Relaxed structures: MgSb2TiS6

In MgSb2TiS6, every Mg atom was replaced by Ca, Zn or Cd. Each began in the structure of MgSb2TiS6, and the atoms and the lattice relaxed within its symmetry.

CdSb2TiS6 (R3), held on the lattice of MgSb2TiS6, relaxed in PBEsol (GPAW):
{"group": "R3", "cell": {"a": 6.602, "c": 17.115}, "sites": [["Cd", "3a", 0, 0, 0.2736], ["S", "9b", 0.0064, 0.7191, 0.8844], ["S", "9b", 0.0554, 0.3347, 0.3858], ["Sb", "3a", 0, 0, 0.4822], ["Sb", "3a", 0, 0, 0.9916], ["Ti", "3a", 0, 0, 0.7882]]}
